Sr2GeAsSb (P-1)

The starting structure is a calculated one from the Alexandria database (agm005000743).

The geometry is from r2SCAN (our DFT code, 500 eV cutoff) under symmetry constraints. Values from PBEsol (our DFT code) and the machine-learned potential PET-OMat-S follow a separate relaxation.

Computing times, on virtual CPUs of a shared AMD EPYC server
Method | k-points | One run
r2SCAN (our DFT code) | 7×4×3 | 1.9 min on 1 CPU
r2SCAN (VASP) | 7×4×3 | not given
PBEsol (our DFT code) | 7×4×3 | 50 s on 1 CPU
rMS-RPBEl (VASP) | 7×4×3 | not given
r2SCAN+D3(BJ)-ATM (our DFT code) | 7×4×3 | 67 s on 1 CPU
HSE06 (VASP) | 8×4×4 | not given
PET-OMat-S | n/a | under 1 s on 1 CPU
One run is the wall time to compute the 10-atom cell from scratch, at fixed geometry with those k-points, plus any analysis of its bands, orbitals and charges, which differs between methods. HSE06 (VASP) takes its exact exchange from every second k-point along each axis.

To within 0.02 Å, the relaxed crystal has the higher symmetry P21/m. In a test of crystals so near a higher symmetry, about one in twenty had stopped over 1 meV per atom short of its minimum. The density of states is a broadened average over interpolated bands, and can be 20% or more from the value at the Fermi level itself.

{"space_group": "P-1 (No. 2)", "abc_angstrom": [4.448, 7.426, 10.168], "angles": [72.79, 89.97, 89.98], "sites": [["Ge", "2i", 0.7504, 0.5014, 0.1969], ["As", "2i", 0.2497, 0.1701, 0.8113], ["Sr", "2i", 0.25, 0.7688, 0.4005], ["Sr", "2i", 0.7495, 0.2332, 0.0156], ["Sb", "2i", 0.2502, 0.3035, 0.3303]]}

Property | r2SCAN | PBEsol | PET-OMat-S
Formation energy (eV/atom) | −0.905 | −0.756 | −0.740
Volume per atom (Å³) | 32.08 | 30.71 | 32.58
Bulk modulus (GPa) | n/a | 29 | 28
Density of states at E_F (states/eV per atom) | 0.12 | 0.16 | n/a
Shear modulus (GPa) | n/a | 7 | 9
Debye temperature from elasticity (K) | n/a | 128 | 151
Highest phonon at Γ (cm⁻¹) | n/a | 262 | 247

It has no band gap in r2SCAN. It has none in HSE06 either.

At 0 K, PBEsol finds no imaginary vibration at the zone centre.